SrCu3Ga (I4mm)

SrCu3Ga was derived from SrZn3Ga (I4mm) by replacing Zn by Cu.

Method
We optimised the atoms and lattice with plane-wave r2SCAN, keeping the symmetry. For comparison we relaxed it with the hybrid HSE12, PBEsol and the machine-learned potential MACE-MPA-0.

Computing times, on virtual CPUs of a shared Intel Xeon server
Method | k-points | One run
r2SCAN | 8×8×8 | 4.6 min on 1 CPU
PBEsol | 8×8×8 | 94 s on 1 CPU
r2SCAN+D3(BJ) | 8×8×8 | 2.4 min on 1 CPU
HSE12 | 7×7×7 | 2.1 min on 8 CPUs
MACE-MPA-0 | n/a | 1.9 s on 1 CPU
One run is the wall time to compute the 5-atom cell from scratch, at fixed geometry with those k-points, plus any analysis of its bands, orbitals and charges, which differs between methods.

HSE12 tends to make a metal's bands too wide and its moments too large, so a GGA is often nearer to measurement. HSE12 is a refit of the screened hybrid HSE06, with more exact exchange. The density of states is a broadened average over interpolated bands, and can be 20% or more from the value at the Fermi level itself.

Properties
Property | r2SCAN | HSE12 | PBEsol | MACE-MPA-0
Formation energy (eV/atom) | −0.134 | n/a | −0.111 | −0.149
Volume per atom (Å³) | 18.13 | 19.01 | 17.70 | 18.89
Bulk modulus (GPa) | n/a | n/a | n/a | 53
Density of states at E_F (states/eV per atom) | 0.42 | 0.33 | 0.45 | n/a
Highest phonon at Γ (cm⁻¹) | 209 | n/a | 212 | 178

It has no band gap in r2SCAN. It has none in HSE12 either.

Stability
At 0 K, r2SCAN finds no imaginary vibration at the zone centre, though MACE-MPA-0 finds it unstable, with imaginary vibration in a supercell of 40 atoms (down to 27i cm⁻¹).

Structure
Tetragonal, I4mm (No. 107), with a = 4.401 Å, c = 9.358 Å
Cu 2a (0, 0, 0.631), 4b (0, 1/2, 0.250)
Ga 2a (0, 0, 0.365)
Sr 2a (0, 0, 0.001)